Relaxed structures: Pb4SnSeTe4

In Pb4SnSeTe4, one Sn atom in 4 was replaced by Ga, Ge or In. All runs used one cell of 40 atoms, in which the atoms and the lattice relaxed.

Pb4SnSeTe4 (R-3m), relaxed in HSE06:
{"group": "R-3m", "cell": {"a": 4.535, "c": 55.576}, "sites": [["Pb", "6c", 0, 0, 0.1971], ["Pb", "6c", 0, 0, 0.4005], ["Se", "3b", 0, 0, 0.5], ["Sn", "3a", 0, 0, 0], ["Te", "6c", 0, 0, 0.1016], ["Te", "6c", 0, 0, 0.3008]]}

Ga substituting for Sn in Pb4SnSeTe4 (R-3m), 1 in 4, relaxed in r2SCAN:
{"group": "R-3m", "cell": {"a": 9.033, "c": 55.826}, "sites": [["Ga", "3a", 0, 0, 0], ["Pb", "6c", 0, 0, 0.1977], ["Pb", "6c", 0, 0, 0.3983], ["Pb", "18h", 0.0002, 0.5001, 0.197], ["Pb", "18h", 0.0008, 0.5004, 0.5996], ["Se", "3b", 0, 0, 0.5], ["Se", "9d", 0, 0.5, 0.5], ["Sn", "9e", 0, 0.5, 0], ["Te", "6c", 0, 0, 0.1017], ["Te", "6c", 0, 0, 0.3009], ["Te", "18h", 0.0014, 0.5007, 0.1014], ["Te", "18h", 0.0051, 0.5025, 0.6986]]}

Ga substituting for Sn in Pb4SnSeTe4 (R-3m), 1 in 4, relaxed in PBEsol:
{"group": "R-3m", "cell": {"a": 8.904, "c": 55.123}, "sites": [["Ga", "3a", 0, 0, 0], ["Pb", "6c", 0, 0, 0.1977], ["Pb", "6c", 0, 0, 0.3981], ["Pb", "18h", 0.0002, 0.5001, 0.1969], ["Pb", "18h", 0.0008, 0.5004, 0.5995], ["Se", "3b", 0, 0, 0.5], ["Se", "9d", 0, 0.5, 0.5], ["Sn", "9e", 0, 0.5, 0], ["Te", "6c", 0, 0, 0.1017], ["Te", "6c", 0, 0, 0.3009], ["Te", "18h", 0.0026, 0.5013, 0.1014], ["Te", "18h", 0.0072, 0.5036, 0.6984]]}

Ga substituting for Sn in Pb4SnSeTe4 (R-3m), 1 in 4, relaxed in r2SCAN+rVV10:
{"group": "R-3m", "cell": {"a": 8.969, "c": 55.476}, "sites": [["Ga", "3a", 0, 0, 0], ["Pb", "6c", 0, 0, 0.1976], ["Pb", "6c", 0, 0, 0.3983], ["Pb", "18h", 0.0002, 0.5001, 0.197], ["Pb", "18h", 0.0009, 0.5004, 0.5996], ["Se", "3b", 0, 0, 0.5], ["Se", "9d", 0, 0.5, 0.5], ["Sn", "9e", 0, 0.5, 0], ["Te", "6c", 0, 0, 0.1017], ["Te", "6c", 0, 0, 0.3009], ["Te", "18h", 0.0019, 0.5009, 0.1014], ["Te", "18h", 0.0062, 0.5031, 0.6985]]}

Ga substituting for Sn in Pb4SnSeTe4 (R-3m), 1 in 4, relaxed in HSE06:
{"group": "R-3m", "cell": {"a": 9.005, "c": 55.794}, "sites": [["Ga", "3a", 0, 0, 0], ["Pb", "6c", 0, 0, 0.1977], ["Pb", "6c", 0, 0, 0.3983], ["Pb", "18h", 0.0001, 0.5001, 0.1971], ["Pb", "18h", 0.0005, 0.5003, 0.5995], ["Se", "3b", 0, 0, 0.5], ["Se", "9d", 0, 0.5, 0.5], ["Sn", "9e", 0, 0.5, 0], ["Te", "6c", 0, 0, 0.1016], ["Te", "6c", 0, 0, 0.3009], ["Te", "18h", 0.0014, 0.5007, 0.1014], ["Te", "18h", 0.005, 0.5025, 0.6987]]}

Ge substituting for Sn in Pb4SnSeTe4 (R-3m), 1 in 4, relaxed in r2SCAN:
{"group": "R-3m", "cell": {"a": 9.065, "c": 55.548}, "sites": [["Ge", "3a", 0, 0, 0], ["Pb", "6c", 0, 0, 0.1972], ["Pb", "6c", 0, 0, 0.3996], ["Pb", "18h", 0.0005, 0.5002, 0.1971], ["Pb", "18h", 0.0017, 0.5008, 0.5999], ["Se", "3b", 0, 0, 0.5], ["Se", "9d", 0, 0.5, 0.5], ["Sn", "9e", 0, 0.5, 0], ["Te", "6c", 0, 0, 0.1017], ["Te", "6c", 0, 0, 0.3008], ["Te", "18h", 0.0021, 0.5011, 0.1012], ["Te", "18h", 0.0097, 0.5049, 0.698]]}

Ge substituting for Sn in Pb4SnSeTe4 (R-3m), 1 in 4, relaxed in PBEsol:
{"group": "R-3m", "cell": {"a": 8.941, "c": 54.8}, "sites": [["Ge", "3a", 0, 0, 0], ["Pb", "6c", 0, 0, 0.1973], ["Pb", "6c", 0, 0, 0.3991], ["Pb", "18h", 0.0004, 0.5002, 0.197], ["Pb", "18h", 0.0013, 0.5007, 0.5997], ["Se", "3b", 0, 0, 0.5], ["Se", "9d", 0, 0.5, 0.5], ["Sn", "9e", 0, 0.5, 0], ["Te", "6c", 0, 0, 0.1018], ["Te", "6c", 0, 0, 0.3008], ["Te", "18h", 0.0027, 0.5013, 0.1011], ["Te", "18h", 0.0107, 0.5054, 0.6979]]}

Ge substituting for Sn in Pb4SnSeTe4 (R-3m), 1 in 4, relaxed in r2SCAN+rVV10:
{"group": "R-3m", "cell": {"a": 9.005, "c": 55.177}, "sites": [["Ge", "3a", 0, 0, 0], ["Pb", "6c", 0, 0, 0.1972], ["Pb", "6c", 0, 0, 0.3994], ["Pb", "18h", 0.0004, 0.5002, 0.197], ["Pb", "18h", 0.0014, 0.5007, 0.5998], ["Se", "3b", 0, 0, 0.5], ["Se", "9d", 0, 0.5, 0.5], ["Sn", "9e", 0, 0.5, 0], ["Te", "6c", 0, 0, 0.1018], ["Te", "6c", 0, 0, 0.3008], ["Te", "18h", 0.0023, 0.5012, 0.1012], ["Te", "18h", 0.0098, 0.5049, 0.698]]}

Ge substituting for Sn in Pb4SnSeTe4 (R-3m), 1 in 4, relaxed in HSE06:
{"group": "R-3m", "cell": {"a": 9.04, "c": 55.444}, "sites": [["Ge", "3a", 0, 0, 0], ["Pb", "6c", 0, 0, 0.1973], ["Pb", "6c", 0, 0, 0.3995], ["Pb", "18h", 0.0005, 0.5002, 0.1972], ["Pb", "18h", 0.0017, 0.5008, 0.5999], ["Se", "3b", 0, 0, 0.5], ["Se", "9d", 0, 0.5, 0.5], ["Sn", "9e", 0, 0.5, 0], ["Te", "6c", 0, 0, 0.1016], ["Te", "6c", 0, 0, 0.3008], ["Te", "18h", 0.0023, 0.5012, 0.1011], ["Te", "18h", 0.0102, 0.5051, 0.6979]]}

In substituting for Sn in Pb4SnSeTe4 (R-3m), 1 in 4, relaxed in r2SCAN:
{"group": "R-3m", "cell": {"a": 9.068, "c": 55.8}, "sites": [["In", "3a", 0, 0, 0], ["Pb", "6c", 0, 0, 0.1974], ["Pb", "6c", 0, 0, 0.3995], ["Pb", "18h", 0.0001, 0.5001, 0.8031], ["Pb", "18h", 0.0002, 0.5001, 0.4007], ["Se", "3b", 0, 0, 0.5], ["Se", "9d", 0, 0.5, 0.5], ["Sn", "9e", 0, 0.5, 0], ["Te", "6c", 0, 0, 0.1017], ["Te", "6c", 0, 0, 0.3009], ["Te", "18h", 0.0011, 0.5006, 0.1016], ["Te", "18h", 0.002, 0.501, 0.6991]]}

In substituting for Sn in Pb4SnSeTe4 (R-3m), 1 in 4, relaxed in PBEsol:
{"group": "R-3m", "cell": {"a": 8.942, "c": 55.075}, "sites": [["In", "3a", 0, 0, 0], ["Pb", "6c", 0, 0, 0.1973], ["Pb", "6c", 0, 0, 0.3996], ["Pb", "18h", 0, 0.5, 0.8032], ["Pb", "18h", 0.0001, 0.5, 0.4007], ["Se", "3b", 0, 0, 0.5], ["Se", "9d", 0, 0.5, 0.5], ["Sn", "9e", 0, 0.5, 0], ["Te", "6c", 0, 0, 0.1018], ["Te", "6c", 0, 0, 0.3009], ["Te", "18h", 0.0012, 0.5006, 0.1017], ["Te", "18h", 0.0018, 0.5009, 0.6991]]}

In substituting for Sn in Pb4SnSeTe4 (R-3m), 1 in 4, relaxed in r2SCAN+rVV10:
{"group": "R-3m", "cell": {"a": 9.007, "c": 55.428}, "sites": [["In", "3a", 0, 0, 0], ["Pb", "6c", 0, 0, 0.1973], ["Pb", "6c", 0, 0, 0.3995], ["Pb", "18h", 0, 0.5, 0.8031], ["Pb", "18h", 0.0001, 0.5001, 0.4007], ["Se", "3b", 0, 0, 0.5], ["Se", "9d", 0, 0.5, 0.5], ["Sn", "9e", 0, 0.5, 0], ["Te", "6c", 0, 0, 0.1017], ["Te", "6c", 0, 0, 0.3008], ["Te", "18h", 0.0013, 0.5007, 0.1017], ["Te", "18h", 0.0024, 0.5012, 0.6991]]}

In substituting for Sn in Pb4SnSeTe4 (R-3m), 1 in 4, relaxed in HSE06:
{"group": "R-3m", "cell": {"a": 9.044, "c": 55.71}, "sites": [["In", "3a", 0, 0, 0], ["Pb", "6c", 0, 0, 0.1974], ["Pb", "6c", 0, 0, 0.3992], ["Pb", "18h", 0, 0.5, 0.1971], ["Pb", "18h", 0.0005, 0.5002, 0.4007], ["Se", "3b", 0, 0, 0.5], ["Se", "9d", 0, 0.5, 0.5], ["Sn", "9e", 0, 0.5, 0], ["Te", "6c", 0, 0, 0.1017], ["Te", "6c", 0, 0, 0.3009], ["Te", "18h", 0.0014, 0.5007, 0.1016], ["Te", "18h", 0.0024, 0.5012, 0.6992]]}
